Relaxed structures: CuSbS2

A uniaxial stress strained CuSbS2 along [010]. Positive strain is tensile. The atoms and the rest of the lattice relaxed, so that the only stress is the imposed one.

CuSbS2 (Pnma), relaxed in HSE06:
{"group": "Pnma", "cell": {"a": 6.066, "b": 3.806, "c": 14.583}, "sites": [["Cu", "4c", 0.249, 0.75, 0.328], ["S", "4c", 0.125, 0.75, 0.9049], ["S", "4c", 0.133, 0.25, 0.676], ["Sb", "4c", 0.2317, 0.75, 0.5652]]}

CuSbS2 (Pnma), -0.8% uniaxial strain along [010], relaxed in HSE06:
{"group": "Pnma", "cell": {"a": 6.073, "b": 3.776, "c": 14.634}, "sites": [["Cu", "4c", 0.2488, 0.75, 0.3277], ["S", "4c", 0.1245, 0.75, 0.9052], ["S", "4c", 0.1327, 0.25, 0.6764], ["Sb", "4c", 0.2314, 0.75, 0.5653]]}

CuSbS2 (Pnma), -0.8% uniaxial strain along [010], relaxed in PBEsol:
{"group": "Pnma", "cell": {"a": 6.019, "b": 3.735, "c": 14.188}, "sites": [["Cu", "4c", 0.2472, 0.25, 0.8278], ["S", "4c", 0.1215, 0.25, 0.678], ["S", "4c", 0.1242, 0.75, 0.904], ["Sb", "4c", 0.2219, 0.75, 0.5592]]}

CuSbS2 (Pnma), -0.8% uniaxial strain along [010], relaxed in r2SCAN:
{"group": "Pnma", "cell": {"a": 6.089, "b": 3.762, "c": 14.615}, "sites": [["Cu", "4c", 0.2469, 0.25, 0.8258], ["S", "4c", 0.1215, 0.25, 0.6785], ["S", "4c", 0.1222, 0.75, 0.9005], ["Sb", "4c", 0.2297, 0.75, 0.5664]]}

CuSbS2 (Pnma), -1.6% uniaxial strain along [010], relaxed in HSE06:
{"group": "Pnma", "cell": {"a": 6.079, "b": 3.746, "c": 14.688}, "sites": [["Cu", "4c", 0.2484, 0.75, 0.3273], ["S", "4c", 0.1239, 0.75, 0.9055], ["S", "4c", 0.1324, 0.25, 0.6768], ["Sb", "4c", 0.2311, 0.75, 0.5655]]}

CuSbS2 (Pnma), -1.6% uniaxial strain along [010], relaxed in PBEsol:
{"group": "Pnma", "cell": {"a": 6.026, "b": 3.705, "c": 14.24}, "sites": [["Cu", "4c", 0.2478, 0.25, 0.8273], ["S", "4c", 0.1214, 0.25, 0.6783], ["S", "4c", 0.1238, 0.75, 0.9043], ["Sb", "4c", 0.2218, 0.75, 0.5593]]}

CuSbS2 (Pnma), -1.6% uniaxial strain along [010], relaxed in r2SCAN:
{"group": "Pnma", "cell": {"a": 6.095, "b": 3.732, "c": 14.673}, "sites": [["Cu", "4c", 0.2473, 0.25, 0.8254], ["S", "4c", 0.1212, 0.25, 0.6789], ["S", "4c", 0.1218, 0.75, 0.9008], ["Sb", "4c", 0.2295, 0.75, 0.5665]]}

CuSbS2 (Pnma), -2.4% uniaxial strain along [010], relaxed in HSE06:
{"group": "Pnma", "cell": {"a": 6.086, "b": 3.715, "c": 14.742}, "sites": [["Cu", "4c", 0.248, 0.75, 0.3269], ["S", "4c", 0.1234, 0.75, 0.9057], ["S", "4c", 0.1321, 0.25, 0.6772], ["Sb", "4c", 0.2309, 0.75, 0.5656]]}

CuSbS2 (Pnma), -2.4% uniaxial strain along [010], relaxed in r2SCAN:
{"group": "Pnma", "cell": {"a": 6.101, "b": 3.701, "c": 14.734}, "sites": [["Cu", "4c", 0.2475, 0.25, 0.8249], ["S", "4c", 0.1208, 0.25, 0.6793], ["S", "4c", 0.1212, 0.75, 0.9011], ["Sb", "4c", 0.2292, 0.75, 0.5667]]}

CuSbS2 (Pnma), -2.4% uniaxial strain along [010], other dimensions held, relaxed in HSE06:
{"group": "Pnma", "cell": {"a": 6.066, "b": 3.715, "c": 14.584}, "sites": [["Cu", "4c", 0.249, 0.75, 0.327], ["S", "4c", 0.1221, 0.75, 0.906], ["S", "4c", 0.1311, 0.25, 0.6766], ["Sb", "4c", 0.2287, 0.75, 0.5638]]}

CuSbS2 (Pnma), -2.4% uniaxial strain along [010], other dimensions held, relaxed in PBEsol:
{"group": "Pnma", "cell": {"a": 6.012, "b": 3.674, "c": 14.136}, "sites": [["Cu", "4c", 0.2473, 0.25, 0.827], ["S", "4c", 0.1204, 0.25, 0.678], ["S", "4c", 0.122, 0.75, 0.9047], ["Sb", "4c", 0.2194, 0.75, 0.5577]]}

CuSbS2 (Pnma), -2.4% uniaxial strain along [010], other dimensions held, relaxed in r2SCAN:
{"group": "Pnma", "cell": {"a": 6.083, "b": 3.701, "c": 14.559}, "sites": [["Cu", "4c", 0.2471, 0.25, 0.8253], ["S", "4c", 0.1204, 0.75, 0.9018], ["S", "4c", 0.1205, 0.25, 0.6786], ["Sb", "4c", 0.2271, 0.75, 0.5646]]}
